Relaxed structures: Mg2CdZnSe4

Films of Mg2CdZnSe4 with (100) faces were cut to different thicknesses. Each has the bulk's composition, and bare surfaces. Indices refer to the conventional cell of the ordered crystal (I-42m). On the tetragonal axes of the simpler crystal in which Zn and Cd aren't told apart, (100) is of the type {110}. The in-plane lattice was held at the bulk's, and all atoms relaxed.

The (100) surface of Mg2CdZnSe4 (I-42m), 5.9 Å film, relaxed in HSE06:
16
Lattice="11.8045 0 0 0 5.952 0 0 0 18.7506" pbc="T T F"
Se 9.765 2.018 5.891
Se 2.039 3.934 5.891
Zn 0 2.976 6.205
Mg 9.342 0.837 7.956
Mg 2.462 5.115 7.956
Cd 5.902 2.976 8.598
Se 1.694 1.428 9.041
Se 10.11 4.524 9.041
Se 7.597 1.548 9.709
Se 4.208 4.404 9.709
Cd 0 0 10.152
Mg 3.44 2.139 10.795
Mg 8.364 3.813 10.795
Zn 5.902 0 12.546
Se 3.863 0.958 12.859
Se 7.941 4.994 12.859

The (100) surface of Mg2CdZnSe4 (I-42m), 5.9 Å film, relaxed in PBEsol:
16
Lattice="11.7248 0 0 0 5.9096 0 0 0 18.7506" pbc="T T F"
Se 9.668 2.16 6.323
Se 2.057 3.75 6.323
Zn 0 2.955 6.991
Mg 9.237 0.586 8.128
Mg 2.488 5.323 8.128
Cd 5.862 2.955 8.395
Se 1.448 1.623 9.037
Se 10.277 4.287 9.037
Se 7.31 1.332 9.714
Se 4.415 4.577 9.714
Cd 0 0 10.356
Mg 3.374 2.369 10.623
Mg 8.35 3.541 10.623
Zn 5.862 0 11.76
Se 3.805 0.795 12.428
Se 7.92 5.114 12.428

The (100) surface of Mg2CdZnSe4 (I-42m), 5.9 Å film, relaxed in r2SCAN:
16
Lattice="11.7564 0 0 0 5.9414 0 0 0 18.7506" pbc="T T F"
Se 9.707 2.08 6.065
Se 2.049 3.862 6.065
Zn 0 2.971 6.457
Mg 9.299 0.738 8.043
Mg 2.457 5.204 8.043
Cd 5.878 2.971 8.461
Se 1.577 1.507 9.053
Se 10.18 4.435 9.053
Se 7.455 1.464 9.698
Se 4.302 4.478 9.698
Cd 0 0 10.29
Mg 3.421 2.233 10.707
Mg 8.336 3.708 10.707
Zn 5.878 0 12.293
Se 3.829 0.891 12.686
Se 7.928 5.051 12.686

The (100) surface of Mg2CdZnSe4 (I-42m), 8.9 Å film, relaxed in HSE06:
24
Lattice="11.8045 0 0 0 5.952 0 0 0 21.7072" pbc="T T F"
Se 9.849 2.016 6.172
Se 1.956 3.936 6.172
Zn 0 2.976 6.992
Mg 9.581 0.366 7.881
Mg 2.224 5.586 7.881
Cd 5.902 2.976 8.642
Se 1.373 1.572 9.204
Se 10.432 4.38 9.204
Se 7.513 1.278 9.459
Se 4.291 4.674 9.459
Cd 0 0 10.854
Zn 5.902 0 10.854
Mg 2.714 2.976 10.854
Mg 9.091 2.976 10.854
Se 4.291 1.278 12.249
Se 7.513 4.674 12.249
Se 10.432 1.572 12.503
Se 1.373 4.38 12.503
Cd 5.902 2.976 13.065
Mg 2.224 0.366 13.827
Mg 9.581 5.586 13.827
Zn 0 2.976 14.715
Se 1.956 2.016 15.535
Se 9.849 3.936 15.535

The (100) surface of Mg2CdZnSe4 (I-42m), 8.9 Å film, relaxed in PBEsol:
24
Lattice="11.7248 0 0 0 5.9096 0 0 0 21.7072" pbc="T T F"
Se 9.798 2.086 6.247
Se 1.927 3.824 6.247
Zn 0 2.955 7.234
Mg 9.532 0.339 7.86
Mg 2.193 5.57 7.86
Cd 5.862 2.955 8.736
Se 1.324 1.583 9.204
Se 10.401 4.326 9.204
Se 7.478 1.239 9.47
Se 4.247 4.671 9.47
Cd 0 0 10.854
Zn 5.862 0 10.854
Mg 2.707 2.955 10.854
Mg 9.018 2.955 10.854
Se 4.247 1.239 12.237
Se 7.478 4.671 12.237
Se 10.401 1.583 12.503
Se 1.324 4.326 12.503
Cd 5.862 2.955 12.972
Mg 2.193 0.339 13.847
Mg 9.532 5.57 13.847
Zn 0 2.955 14.473
Se 1.927 2.086 15.46
Se 9.798 3.824 15.46

The (100) surface of Mg2CdZnSe4 (I-42m), 8.9 Å film, relaxed in r2SCAN:
24
Lattice="11.7564 0 0 0 5.9414 0 0 0 21.7072" pbc="T T F"
Se 9.843 2.028 6.204
Se 1.913 3.914 6.204
Zn 0 2.971 7.141
Mg 9.515 0.338 7.862
Mg 2.241 5.603 7.862
Cd 5.878 2.971 8.638
Se 1.367 1.578 9.205
Se 10.389 4.363 9.205
Se 7.483 1.263 9.461
Se 4.273 4.679 9.461
Cd 0 0 10.854
Zn 5.878 0 10.854
Mg 2.714 2.971 10.854
Mg 9.042 2.971 10.854
Se 4.273 1.263 12.246
Se 7.483 4.679 12.246
Se 10.389 1.578 12.502
Se 1.367 4.363 12.502
Cd 5.878 2.971 13.069
Mg 2.241 0.338 13.846
Mg 9.515 5.603 13.846
Zn 0 2.971 14.567
Se 1.913 2.028 15.503
Se 9.843 3.914 15.503

The (100) surface of Mg2CdZnSe4 (I-42m), 11.8 Å film, relaxed in HSE06:
32
Lattice="11.8045 0 0 0 5.952 0 0 0 24.6638" pbc="T T F"
Se 9.793 2.004 6.061
Se 2.011 3.948 6.061
Zn 0 2.976 6.578
Mg 9.591 0.468 7.901
Mg 2.214 5.484 7.901
Cd 5.902 2.976 8.746
Se 1.38 1.533 9.169
Se 10.425 4.419 9.169
Se 7.527 1.261 9.47
Se 4.277 4.691 9.47
Cd 0 0 10.798
Mg 2.815 2.852 10.8
Mg 8.99 3.1 10.8
Zn 5.902 0 10.96
Se 4.414 1.429 12.251
Se 7.39 4.523 12.251
Se 10.317 1.547 12.412
Se 1.488 4.405 12.412
Zn 0 2.976 13.704
Mg 8.717 0.124 13.864
Cd 5.902 2.976 13.866
Mg 3.088 5.828 13.864
Se 1.625 1.715 15.194
Se 10.179 4.237 15.194
Se 7.282 1.443 15.495
Se 4.522 4.509 15.495
Cd 0 0 15.918
Mg 3.688 2.508 16.763
Mg 8.116 3.444 16.763
Zn 5.902 0 18.086
Se 3.891 0.972 18.602
Se 7.914 4.98 18.602

The (100) surface of Mg2CdZnSe4 (I-42m), 11.8 Å film, relaxed in PBEsol:
32
Lattice="11.7248 0 0 0 5.9096 0 0 0 24.6638" pbc="T T F"
Se 9.766 2.112 6.258
Se 1.958 3.798 6.258
Zn 0 2.955 7.174
Mg 9.49 0.356 7.866
Mg 2.235 5.553 7.866
Cd 5.862 2.955 8.885
Se 1.317 1.575 9.198
Se 10.408 4.334 9.198
Se 7.466 1.183 9.488
Se 4.259 4.727 9.488
Cd 0 0 10.819
Mg 2.795 2.914 10.79
Mg 8.93 2.996 10.79
Zn 5.862 0 10.985
Se 4.386 1.457 12.224
Se 7.339 4.453 12.224
Se 10.248 1.498 12.44
Se 1.477 4.412 12.44
Zn 0 2.955 13.679
Cd 5.862 2.955 13.845
Mg 8.657 0.041 13.874
Mg 3.068 5.869 13.874
Se 1.603 1.772 15.175
Se 10.122 4.137 15.175
Se 7.179 1.38 15.466
Se 4.545 4.53 15.466
Cd 0 0 15.779
Mg 3.627 2.599 16.797
Mg 8.098 3.311 16.797
Zn 5.862 0 17.489
Se 3.904 0.843 18.406
Se 7.821 5.066 18.406

The (100) surface of Mg2CdZnSe4 (I-42m), 11.8 Å film, relaxed in r2SCAN:
32
Lattice="11.7564 0 0 0 5.9414 0 0 0 24.6638" pbc="T T F"
Se 9.805 2.03 6.161
Se 1.951 3.911 6.161
Zn 0 2.971 6.952
Mg 9.494 0.376 7.865
Mg 2.262 5.565 7.865
Cd 5.878 2.971 8.782
Se 1.365 1.567 9.183
Se 10.391 4.374 9.183
Se 7.486 1.221 9.474
Se 4.27 4.721 9.474
Cd 0 0 10.792
Mg 2.806 2.901 10.798
Mg 8.951 3.04 10.798
Zn 5.878 0 10.97
Se 4.397 1.448 12.233
Se 7.359 4.494 12.233
Se 10.276 1.523 12.431
Se 1.481 4.418 12.431
Zn 0 2.971 13.694
Mg 8.684 0.069 13.866
Cd 5.878 2.971 13.871
Mg 3.073 5.872 13.866
Se 1.608 1.75 15.19
Se 10.149 4.192 15.19
Se 7.244 1.404 15.481
Se 4.513 4.538 15.481
Cd 0 0 15.882
Mg 3.616 2.594 16.798
Mg 8.14 3.347 16.798
Zn 5.878 0 17.712
Se 3.927 0.941 18.503
Se 7.83 5.001 18.503

The (100) surface of Mg2CdZnSe4 (I-42m), 14.8 Å film, relaxed in HSE06:
40
Lattice="11.8045 0 0 0 5.952 0 0 0 27.6204" pbc="T T F"
Se 9.792 2.022 6.074
Se 2.013 3.93 6.074
Zn 0 2.976 6.631
Mg 9.588 0.454 7.884
Mg 2.216 5.498 7.884
Cd 5.902 2.976 8.725
Se 1.378 1.525 9.172
Se 10.426 4.427 9.172
Se 7.516 1.249 9.45
Se 4.288 4.703 9.45
Cd 0 0 10.826
Mg 2.807 2.881 10.774
Mg 8.997 3.071 10.774
Zn 5.902 0 10.944
Se 4.415 1.446 12.236
Se 7.39 4.506 12.236
Se 10.323 1.582 12.403
Se 1.482 4.37 12.403
Mg 2.931 0 13.81
Mg 8.873 0 13.81
Zn 0 2.976 13.81
Cd 5.902 2.976 13.81
Se 1.482 1.582 15.218
Se 10.323 4.37 15.218
Se 7.39 1.446 15.384
Se 4.415 4.506 15.384
Zn 5.902 0 16.676
Cd 0 0 16.795
Mg 8.997 2.881 16.847
Mg 2.807 3.071 16.847
Se 4.288 1.249 18.171
Se 7.516 4.703 18.171
Se 10.426 1.525 18.449
Se 1.378 4.427 18.449
Cd 5.902 2.976 18.896
Mg 2.216 0.454 19.736
Mg 9.588 5.498 19.736
Zn 0 2.976 20.99
Se 2.013 2.022 21.546
Se 9.792 3.93 21.546

The (100) surface of Mg2CdZnSe4 (I-42m), 14.8 Å film, relaxed in PBEsol:
40
Lattice="11.7248 0 0 0 5.9096 0 0 0 27.6204" pbc="T T F"
Se 9.759 2.139 6.275
Se 1.966 3.77 6.275
Zn 0 2.955 7.208
Mg 9.492 0.362 7.859
Mg 2.233 5.548 7.859
Cd 5.862 2.955 8.862
Se 1.317 1.551 9.207
Se 10.408 4.359 9.207
Se 7.458 1.18 9.48
Se 4.267 4.73 9.48
Mg 2.796 2.913 10.77
Mg 8.929 2.997 10.77
Cd 0 0 10.865
Zn 5.862 0 10.98
Se 4.387 1.454 12.234
Se 7.338 4.456 12.234
Se 10.265 1.57 12.424
Se 1.46 4.34 12.424
Mg 2.926 0 13.81
Mg 8.799 0 13.81
Zn 0 2.955 13.81
Cd 5.862 2.955 13.81
Se 1.46 1.57 15.197
Se 10.265 4.34 15.197
Se 7.338 1.454 15.386
Se 4.387 4.456 15.386
Zn 5.862 0 16.641
Cd 0 0 16.756
Mg 8.929 2.913 16.85
Mg 2.796 2.997 16.85
Se 4.267 1.18 18.14
Se 7.458 4.73 18.14
Se 10.408 1.551 18.414
Se 1.317 4.359 18.414
Cd 5.862 2.955 18.758
Mg 2.233 0.362 19.761
Mg 9.492 5.548 19.761
Zn 0 2.955 20.412
Se 1.966 2.139 21.346
Se 9.759 3.77 21.346

The (100) surface of Mg2CdZnSe4 (I-42m), 14.8 Å film, relaxed in r2SCAN:
40
Lattice="11.7564 0 0 0 5.9414 0 0 0 27.6204" pbc="T T F"
Se 9.8 2.055 6.173
Se 1.957 3.886 6.173
Zn 0 2.971 6.992
Mg 9.496 0.376 7.853
Mg 2.26 5.565 7.853
Cd 5.878 2.971 8.751
Se 1.363 1.549 9.184
Se 10.393 4.392 9.184
Se 7.477 1.217 9.458
Se 4.279 4.724 9.458
Cd 0 0 10.83
Mg 2.802 2.909 10.773
Mg 8.955 3.032 10.773
Zn 5.878 0 10.956
Se 4.395 1.447 12.229
Se 7.362 4.495 12.229
Se 10.285 1.579 12.415
Se 1.471 4.362 12.415
Mg 2.925 0 13.81
Mg 8.831 0 13.81
Zn 0 2.971 13.81
Cd 5.878 2.971 13.81
Se 1.471 1.579 15.206
Se 10.285 4.362 15.206
Se 7.362 1.447 15.391
Se 4.395 4.495 15.391
Zn 5.878 0 16.665
Cd 0 0 16.791
Mg 8.955 2.909 16.847
Mg 2.802 3.032 16.847
Se 4.279 1.217 18.162
Se 7.477 4.724 18.162
Se 10.393 1.549 18.436
Se 1.363 4.392 18.436
Cd 5.878 2.971 18.869
Mg 2.26 0.376 19.767
Mg 9.496 5.565 19.767
Zn 0 2.971 20.628
Se 1.957 2.055 21.447
Se 9.8 3.886 21.447
